Relaxed structures: CdZnSnSe4

In CdZnSnSe4, one Sn atom in 5 was replaced by Nb or Sb. All runs used one cell of 35 atoms, in which the atoms and the lattice relaxed.

Nb substituting for Sn in CdZnSnSe4 (I-4), 1 in 5, spin-polarized, relaxed in HSE06:
{"group": "I-4", "cell": {"a": 13.137, "c": 11.296}, "sites": [["Cd", "2a", 0, 0, 0], ["Cd", "8g", 0.1006, 0.3017, 0.5031], ["Nb", "2b", 0, 0, 0.5], ["Se", "8g", 0.0428, 0.6466, 0.1392], ["Se", "8g", 0.0455, 0.1436, 0.3706], ["Se", "8g", 0.0465, 0.157, 0.8602], ["Se", "8g", 0.0588, 0.6527, 0.6403], ["Se", "8g", 0.2414, 0.2448, 0.1412], ["Sn", "8g", 0.1001, 0.2992, 0.0005], ["Zn", "2d", 0, 0.5, 0.75], ["Zn", "8g", 0.1023, 0.7989, 0.2476]]}

Nb substituting for Sn in CdZnSnSe4 (I-4), 1 in 5, spin-polarized, relaxed in PBEsol:
{"group": "I-4", "cell": {"a": 12.929, "c": 11.086}, "sites": [["Cd", "2a", 0, 0, 0], ["Cd", "8g", 0.1009, 0.3022, 0.5028], ["Nb", "2b", 0, 0, 0.5], ["Se", "8g", 0.041, 0.157, 0.8549], ["Se", "8g", 0.044, 0.6423, 0.1464], ["Se", "8g", 0.0466, 0.142, 0.3665], ["Se", "8g", 0.0583, 0.657, 0.6446], ["Se", "8g", 0.2385, 0.7581, 0.8539], ["Sn", "8g", 0.0994, 0.2992, 0.0014], ["Zn", "2d", 0, 0.5, 0.75], ["Zn", "8g", 0.1059, 0.7992, 0.2461]]}

Nb substituting for Sn in CdZnSnSe4 (I-4), 1 in 5, spin-polarized, relaxed in r2SCAN:
{"group": "I-4", "cell": {"a": 13.115, "c": 11.209}, "sites": [["Cd", "2a", 0, 0, 0], ["Cd", "8g", 0.1007, 0.3021, 0.5028], ["Nb", "2b", 0, 0, 0.5], ["Se", "8g", 0.0429, 0.6463, 0.1413], ["Se", "8g", 0.0455, 0.1438, 0.3692], ["Se", "8g", 0.0459, 0.1566, 0.8583], ["Se", "8g", 0.0585, 0.653, 0.6418], ["Se", "8g", 0.2419, 0.2441, 0.1429], ["Sn", "8g", 0.1001, 0.299, 0.0006], ["Zn", "2d", 0, 0.5, 0.75], ["Zn", "8g", 0.1027, 0.7989, 0.2475]]}

Nb substituting for Sn in CdZnSnSe4 (I-4), 1 in 5, spin-polarized, relaxed in r2SCAN+D3(BJ)-ATM:
{"group": "I-4", "cell": {"a": 13.027, "c": 11.134}, "sites": [["Cd", "2a", 0, 0, 0], ["Cd", "8g", 0.1007, 0.302, 0.5025], ["Nb", "2b", 0, 0, 0.5], ["Se", "8g", 0.0426, 0.645, 0.1426], ["Se", "8g", 0.0444, 0.1569, 0.8571], ["Se", "8g", 0.0475, 0.1434, 0.3676], ["Se", "8g", 0.0587, 0.6544, 0.6427], ["Se", "8g", 0.2417, 0.2427, 0.144], ["Sn", "8g", 0.1001, 0.299, 0.0006], ["Zn", "2d", 0, 0.5, 0.75], ["Zn", "8g", 0.1026, 0.7991, 0.2477]]}

Sb substituting for Sn in CdZnSnSe4 (I-4), 1 in 5, spin-polarized, relaxed in HSE06:
{"group": "I-4", "cell": {"a": 13.124, "c": 11.373}, "sites": [["Cd", "2a", 0, 0, 0], ["Cd", "8g", 0.0995, 0.3006, 0.501], ["Sb", "2b", 0, 0, 0.5], ["Se", "8g", 0.0419, 0.6451, 0.1374], ["Se", "8g", 0.0485, 0.1568, 0.8611], ["Se", "8g", 0.0552, 0.1472, 0.3557], ["Se", "8g", 0.0575, 0.6535, 0.6404], ["Se", "8g", 0.2431, 0.2478, 0.139], ["Sn", "8g", 0.1007, 0.3002, 0.9994], ["Zn", "2d", 0, 0.5, 0.75], ["Zn", "8g", 0.0995, 0.7976, 0.2479]]}

Sb substituting for Sn in CdZnSnSe4 (I-4), 1 in 5, spin-polarized, relaxed in PBEsol:
{"group": "I-4", "cell": {"a": 12.902, "c": 11.148}, "sites": [["Cd", "2a", 0, 0, 0], ["Cd", "8g", 0.1, 0.3003, 0.5014], ["Sb", "2b", 0, 0, 0.5], ["Se", "8g", 0.0428, 0.6406, 0.1431], ["Se", "8g", 0.0435, 0.1566, 0.8556], ["Se", "8g", 0.0571, 0.6581, 0.6456], ["Se", "8g", 0.0597, 0.1467, 0.3508], ["Se", "8g", 0.2426, 0.2429, 0.1451], ["Sn", "8g", 0.1002, 0.3005, 0.9995], ["Zn", "2d", 0, 0.5, 0.75], ["Zn", "8g", 0.0998, 0.7981, 0.2478]]}

Sb substituting for Sn in CdZnSnSe4 (I-4), 1 in 5, spin-polarized, relaxed in r2SCAN:
{"group": "I-4", "cell": {"a": 13.084, "c": 11.307}, "sites": [["Cd", "2a", 0, 0, 0], ["Cd", "8g", 0.0995, 0.3003, 0.501], ["Sb", "2b", 0, 0, 0.5], ["Se", "8g", 0.0424, 0.6445, 0.139], ["Se", "8g", 0.0479, 0.1564, 0.8594], ["Se", "8g", 0.0558, 0.1474, 0.3538], ["Se", "8g", 0.0571, 0.6541, 0.6421], ["Se", "8g", 0.2433, 0.2474, 0.1407], ["Sn", "8g", 0.1006, 0.3004, 0.9993], ["Zn", "2d", 0, 0.5, 0.75], ["Zn", "8g", 0.0994, 0.7976, 0.2478]]}

Sb substituting for Sn in CdZnSnSe4 (I-4), 1 in 5, spin-polarized, relaxed in r2SCAN+D3(BJ)-ATM:
{"group": "I-4", "cell": {"a": 12.998, "c": 11.24}, "sites": [["Cd", "2a", 0, 0, 0], ["Cd", "8g", 0.0994, 0.3, 0.5009], ["Sb", "2b", 0, 0, 0.5], ["Se", "8g", 0.0423, 0.6431, 0.14], ["Se", "8g", 0.0465, 0.1568, 0.8583], ["Se", "8g", 0.0573, 0.1471, 0.3523], ["Se", "8g", 0.0574, 0.6555, 0.6432], ["Se", "8g", 0.2431, 0.2462, 0.1417], ["Sn", "8g", 0.1005, 0.3004, 0.9994], ["Zn", "2d", 0, 0.5, 0.75], ["Zn", "8g", 0.0994, 0.7977, 0.2477]]}
